Relaxed structures: Ti2Mo2SSe7

In Ti2Mo2SSe7, every Mo atom was replaced by V, Sn or W. Each began in the structure of Ti2Mo2SSe7, and the atoms and the lattice relaxed within its symmetry.

Ti2Mo2SSe7 (P3m1), relaxed in rev-vdW-DF2 (VASP):
{"group": "P3m1", "cell": {"a": 3.363, "c": 25.474}, "sites": [["Mo", "1c", "2/3", "1/3", 0.1238], ["Mo", "1c", "2/3", "1/3", 0.6299], ["S", "1a", 0, 0, 0.6882], ["Se", "1a", 0, 0, 0.0589], ["Se", "1a", 0, 0, 0.1888], ["Se", "1a", 0, 0, 0.5642], ["Se", "1c", "2/3", "1/3", 0.3119], ["Se", "1c", "2/3", "1/3", 0.4412], ["Se", "1c", "2/3", "1/3", 0.8077], ["Se", "1c", "2/3", "1/3", 0.9369], ["Ti", "1a", 0, 0, 0.3765], ["Ti", "1a", 0, 0, 0.8722]]}

Ti2V2SSe7 (P3m1), spin-polarized, relaxed in rev-vdW-DF2 (VASP):
{"group": "P3m1", "cell": {"a": 3.38, "c": 25.032}, "sites": [["S", "1a", 0, 0, 0.6858], ["Se", "1a", 0, 0, 0.0611], ["Se", "1a", 0, 0, 0.1872], ["Se", "1a", 0, 0, 0.5661], ["Se", "1c", "2/3", "1/3", 0.3111], ["Se", "1c", "2/3", "1/3", 0.4422], ["Se", "1c", "2/3", "1/3", 0.806], ["Se", "1c", "2/3", "1/3", 0.937], ["Ti", "1a", 0, 0, 0.3767], ["Ti", "1a", 0, 0, 0.8714], ["V", "1c", "2/3", "1/3", 0.1242], ["V", "1c", "2/3", "1/3", 0.6311]]}

Ti2Sn2SSe7 (P3m1), unstable to distortion according to a learned potential, relaxed in r2SCAN+D3(BJ) (VASP):
{"group": "P3m1", "cell": {"a": 3.607, "c": 25.006}, "sites": [["S", "1a", 0, 0, 0.6924], ["Se", "1a", 0, 0, 0.0552], ["Se", "1a", 0, 0, 0.1936], ["Se", "1a", 0, 0, 0.5596], ["Se", "1c", "2/3", "1/3", 0.3132], ["Se", "1c", "2/3", "1/3", 0.4385], ["Se", "1c", "2/3", "1/3", 0.8102], ["Se", "1c", "2/3", "1/3", 0.9354], ["Sn", "1c", "2/3", "1/3", 0.1244], ["Sn", "1c", "2/3", "1/3", 0.629], ["Ti", "1a", 0, 0, 0.3759], ["Ti", "1a", 0, 0, 0.8726]]}

Ti2Sn2SSe7 (P3m1), unstable to distortion according to a learned potential, relaxed in rev-vdW-DF2 (VASP):
{"group": "P3m1", "cell": {"a": 3.639, "c": 24.012}, "sites": [["S", "1a", 0, 0, 0.6947], ["Se", "1a", 0, 0, 0.0513], ["Se", "1a", 0, 0, 0.1992], ["Se", "1a", 0, 0, 0.5534], ["Se", "1c", "2/3", "1/3", 0.3115], ["Se", "1c", "2/3", "1/3", 0.4405], ["Se", "1c", "2/3", "1/3", 0.809], ["Se", "1c", "2/3", "1/3", 0.9384], ["Sn", "1c", "2/3", "1/3", 0.1251], ["Sn", "1c", "2/3", "1/3", 0.6277], ["Ti", "1a", 0, 0, 0.376], ["Ti", "1a", 0, 0, 0.8732]]}

Ti2W2SSe7 (P3m1), relaxed in rev-vdW-DF2 (VASP):
{"group": "P3m1", "cell": {"a": 3.36, "c": 25.588}, "sites": [["S", "1a", 0, 0, 0.688], ["Se", "1a", 0, 0, 0.059], ["Se", "1a", 0, 0, 0.1891], ["Se", "1a", 0, 0, 0.5639], ["Se", "1c", "2/3", "1/3", 0.3121], ["Se", "1c", "2/3", "1/3", 0.4409], ["Se", "1c", "2/3", "1/3", 0.808], ["Se", "1c", "2/3", "1/3", 0.9368], ["Ti", "1a", 0, 0, 0.3764], ["Ti", "1a", 0, 0, 0.8723], ["W", "1c", "2/3", "1/3", 0.124], ["W", "1c", "2/3", "1/3", 0.6296]]}

Ti2V2SSe7 (P3m1), held on the lattice of Ti2Mo2SSe7, spin-polarized, relaxed in r2SCAN+D3(BJ) (VASP):
{"group": "P3m1", "cell": {"a": 3.367, "c": 25.506}, "sites": [["S", "1a", 0, 0, 0.6852], ["Se", "1a", 0, 0, 0.0621], ["Se", "1a", 0, 0, 0.1854], ["Se", "1a", 0, 0, 0.5676], ["Se", "1c", "2/3", "1/3", 0.3126], ["Se", "1c", "2/3", "1/3", 0.4404], ["Se", "1c", "2/3", "1/3", 0.808], ["Se", "1c", "2/3", "1/3", 0.9358], ["Ti", "1a", 0, 0, 0.3765], ["Ti", "1a", 0, 0, 0.8719], ["V", "1c", "2/3", "1/3", 0.1237], ["V", "1c", "2/3", "1/3", 0.6308]]}

Ti2V2SSe7 (P3m1), held on the lattice of Ti2Mo2SSe7, spin-polarized, relaxed in rev-vdW-DF2 (VASP):
{"group": "P3m1", "cell": {"a": 3.363, "c": 25.473}, "sites": [["S", "1a", 0, 0, 0.6854], ["Se", "1a", 0, 0, 0.0617], ["Se", "1a", 0, 0, 0.1862], ["Se", "1a", 0, 0, 0.5673], ["Se", "1c", "2/3", "1/3", 0.3117], ["Se", "1c", "2/3", "1/3", 0.4412], ["Se", "1c", "2/3", "1/3", 0.8068], ["Se", "1c", "2/3", "1/3", 0.9362], ["Ti", "1a", 0, 0, 0.3765], ["Ti", "1a", 0, 0, 0.8715], ["V", "1c", "2/3", "1/3", 0.124], ["V", "1c", "2/3", "1/3", 0.6315]]}
